K2V2Br5Cl (Amm2)

This crystal was derived from RbVBr3 (P63/mmc) by replacing 16.7% of the Br by Cl in an ordered pattern, then replacing Rb by K.

How was it computed?
HSE06: hybrid DFT (our DFT code), gave the structure
r2SCAN: meta-GGA DFT (our DFT code), relaxed for itself
BLYP+U: plane-wave DFT (VASP; U = 3.25 eV on V d), at the HSE06 geometry

Computing times, on virtual CPUs of a shared AMD EPYC server
Method | k-points | One run
HSE06 (our DFT code) | 3×3×3 | 90 s on 2 CPUs
r2SCAN (our DFT code) | 4×4×4 | 2.5 min on 1 CPU
BLYP+U (VASP) | 4×4×4 | not given
r2SCAN+rVV10 (our DFT code) | 4×4×4 | 1.7 min on 1 CPU
HISS (our DFT code) | 3×3×3 | 2.2 min on 2 CPUs
PBEsol+DMFT (w2dynamics) | 6×6×6 | not given
One run is the wall time to compute the 10-atom cell from scratch, at fixed geometry with those k-points, plus any analysis of its bands, orbitals and charges, which differs between methods. Semilocal runs correct the energies, forces and stresses of HSE06 (our DFT code) and HISS (our DFT code) for a coarse k-mesh, and a single run's time leaves them out. DMFT's k-points and times are for primitive cells, which can have fewer atoms, and one run covers its bands and all the iterations of its loop.

A machine-learned potential finds that this structure, once disturbed, distorts and gains at least 11 meV per atom. The formation energy's elemental references include the Br2 molecule. The HSE06 k-mesh is coarse, which can put its gap about 0.05 eV off. Bulk K2V2Br5Cl was computed with parallel spins. At its relaxed geometry under PBEsol, the lower of two antiparallel starts ends about 180 meV per magnetic atom lower, so the moment, gap and stability given are not the ground state's.

What does the calculation predict?
Method | Band gap (eV) | Formation energy (eV/atom) | Spin moment per atom (μB) | Volume per atom (Å³)
HSE06 | 3.22 | −1.760 | 0.60 | 30.36
r2SCAN | 1.61 | −1.700 | 0.60 | 29.49
BLYP+U | 2.68 | n/a | 0.60 | n/a

PBEsol in our DFT code disagrees on the band gap, giving 0.09 eV. Local-orbital LDA in the program SIESTA disagrees on the band gap, giving 0.17 eV. Dynamical mean-field theory (PBEsol+DMFT in w2dynamics; U = 5.8 eV and J = 0.64 eV on V d; a static U of 3 eV on Br p and 4 eV on Cl p) describes the paramagnet at 600 K. Such results depend on U and J, and a gap is typically 0.6 eV off. The paramagnet is an insulator, whose states are 88% V d just below the gap and 84% just above. It has a gap of about 2.5 eV and unscreened d moments of up to 3.0 μB.

What is known of its stability?
At 0 K, HSE06 finds it unstable in this magnetic order.

Where are the atoms?
The crystal is orthorhombic (Amm2). Its primitive cell in fractional coordinates:
a, b, c = 7.415, 7.345, 6.457 Å; α, β, γ = 90°, 90°, 120.32°
V 0.9982 0.9963 0.5022
V 0.9982 0.9963 0.9978
Cl 0.8486 0.6973 0.75
Br 0.1615 0.3229 0.25
Br 0.1567 0.8293 0.25
Br 0.8391 0.1675 0.75
Br 0.3284 0.1675 0.75
Br 0.6727 0.8293 0.25
K 0.3324 0.6648 0.75
K 0.6643 0.3286 0.25